Tetragonal Cu3In3Sn2 from first principles

The starting structure is that of In (I4/mmm), with 3/8 of the In replaced by Cu and 1/4 of the In replaced by Sn in one ordered arrangement.

Method
Structure relaxed by r2SCAN in our DFT code. Relaxed separately: PBE (our DFT code) and the machine-learned potential PET-OMAD-S.

Computing times, on virtual CPUs of a shared Intel Xeon (Granite Rapids) server
Method | k-points | One run
r2SCAN (our DFT code) | 11×11×2 | 2.7 min on 2 CPUs
r2SCAN (VASP) | 11×11×2 | not given
PBE (our DFT code) | 11×11×2 | 2.3 min on 1 CPU
r2SCAN+rVV10 (VASP) | 11×11×2 | not given
PET-OMAD-S | n/a | under 1 s on 1 CPU
One run is the wall time to compute the 8-atom cell from scratch, at fixed geometry with those k-points, plus any analysis of its bands, orbitals and charges, which differs between methods.

A machine-learned potential finds that this structure, once disturbed, distorts and gains at least 78 meV per atom. The density of states is a broadened average over interpolated bands, and can be 20% or more from the value at the Fermi level itself.

Properties
Formation energy (eV/atom): r2SCAN gives 0.167, PBE gives 0.122, PET-OMAD-S gives 0.110
Volume per atom (Å³): r2SCAN gives 19.97, PBE gives 20.86, PET-OMAD-S gives 19.50
Density of states at E_F (states/eV per atom): r2SCAN gives 0.38, PBE gives 0.43

It has no band gap in r2SCAN.

Stability
At 0 K, PET-OMAD-S finds a vibration that is very soft or unstable. In r2SCAN it is unstable against its elements.

Structure
Tetragonal, P4mm (No. 99), with a = 3.167 Å, c = 15.928 Å
Cu 1b (1/2, 1/2, 0.1196), 1b (1/2, 1/2, 0.3518), 1b (1/2, 1/2, 0.9047)
In 1a (0, 0, 0.0138), 1a (0, 0, 0.4578), 1b (1/2, 1/2, 0.6207)
Sn 1a (0, 0, 0.2357), 1a (0, 0, 0.7960)